Relaxed structures: MgZn

Films of MgZn with (001) faces were cut to different thicknesses. Each has the bulk's composition, and bare surfaces. The in-plane lattice was held at the bulk's, and all atoms relaxed.

MgZn (C2/m), relaxed in PBE (GPAW):
{"group": "C2/m", "cell": {"a": 10.32, "b": 3.054, "c": 4.917, "beta": 109.62}, "sites": [["Mg", "4i", 0.1088, 0.5, 0.3218], ["Zn", "4i", 0.1446, 0, 0.8404]]}

The (001) surface of MgZn (C2/m), 4.6 Å film, relaxed in PBE (GPAW):
4
Lattice="3.0552 0 0 -1.5276 5.1584 0 0 0 15.9589" pbc="T T F"
Mg 1.528 2.181 6.513
Zn 1.528 5.005 7.201
Zn 0 3.44 8.758
Mg 1.528 1.105 9.446

The (001) surface of MgZn (C2/m), 9.2 Å film, relaxed in PBE (GPAW):
8
Lattice="3.0552 0 0 -1.5276 5.1584 0 0 0 20.5632" pbc="T T F"
Mg 1.528 2.102 6.517
Zn 1.528 4.993 7.167
Zn 0 3.394 8.637
Mg 1.528 1.043 9.497
Mg 1.528 3.886 11.066
Zn 0 1.535 11.926
Zn 0 5.095 13.397
Mg 1.528 2.827 14.046

The (001) surface of MgZn (C2/m), 13.8 Å film, relaxed in PBE (GPAW):
12
Lattice="3.0552 0 0 -1.5276 5.1584 0 0 0 25.1676" pbc="T T F"
Mg 1.528 2.195 6.505
Zn 1.528 5.065 7.151
Zn 0 3.451 8.628
Mg 1.528 1.09 9.463
Mg 1.528 3.891 11.061
Zn 0 1.544 11.871
Zn 0 5.029 13.296
Mg 1.528 2.682 14.106
Mg 0 0.324 15.705
Zn 0 3.122 16.54
Zn 1.528 1.507 18.016
Mg 1.528 4.378 18.663

The (001) surface of MgZn (C2/m), 18.4 Å film, relaxed in PBE (GPAW):
16
Lattice="3.0552 0 0 -1.5276 5.1584 0 0 0 29.7719" pbc="T T F"
Mg 1.528 2.246 6.449
Zn 1.528 5.111 7.096
Zn 0 3.505 8.59
Mg 1.528 1.145 9.414
Mg 1.528 3.947 11.03
Zn 0 1.607 11.832
Zn 0 5.089 13.272
Mg 1.528 2.728 14.068
Mg 0 0.33 15.704
Zn 0 3.127 16.5
Zn 1.528 1.45 17.94
Mg 1.528 4.269 18.742
Mg 0 1.912 20.358
Zn 0 4.711 21.181
Zn 1.528 3.105 22.676
Mg 0 0.811 23.322
